Computed properties of ZrSi5N8 (F-43m)

This crystal was derived from GeSi5N8 (F-43m; itself made from Si3N4 by substitution) by replacing Ge by Zr.

Structure relaxed by PBEsol in the program ABINIT. Also run on that structure: the hybrid HSE06@PBE (GPAW) and GLLB-SC (GPAW). Relaxed separately: the machine-learned potential PET-OMAD-S.

Computing times, on virtual CPUs of a shared server
Method | k-points | One run
PBEsol (ABINIT) | 5×5×5 | not given
GLLB-SC (GPAW) | 5×5×5 | 78 s on 2 CPUs
HSE06@PBE (GPAW) | 3×3×3 | 2.1 min on 2 CPUs
PET-OMAD-S | n/a | under 1 s on 1 CPU
One run is the wall time to compute the 14-atom cell from scratch, at fixed geometry with those k-points, plus any analysis of its bands, orbitals and charges, which differs between methods.

data_ZrSi5N8
_symmetry_space_group_name_H-M 'F-43m'
_symmetry_Int_Tables_number 216
_cell_length_a 8.012
_cell_length_b 8.012
_cell_length_c 8.012
_cell_angle_alpha 90
_cell_angle_beta 90
_cell_angle_gamma 90
loop_
_atom_site_label
_atom_site_fract_x
_atom_site_fract_y
_atom_site_fract_z
N1 0.1326 0.1326 0.1326
N2 0.1077 0.1077 0.6077
Si1 0.123 0.123 0.377
Si2 0 0 0
Zr1 0.25 0.25 0.75

Zr has 4 N at 1.97 Å.

At 0 K, PET-OMAD-S finds no imaginary vibration at the zone centre.

Property | Method and value
Band gap (eV) | PBEsol gives 3.15, HSE06@PBE gives 4.49, GLLB-SC gives 5.62
Formation energy (eV/atom) | PBEsol gives −1.098, PET-OMAD-S gives −1.075
Volume per atom (Å³) | PBEsol gives 9.18, PET-OMAD-S gives 9.23
Bulk modulus (GPa) | PET-OMAD-S gives 282
Harmonic-mean electron mass (m_e) | GLLB-SC gives 0.550
Harmonic-mean hole mass (m_e) | GLLB-SC gives 1.66

In PBEsol the gap is indirect; the valence edge is mainly N p.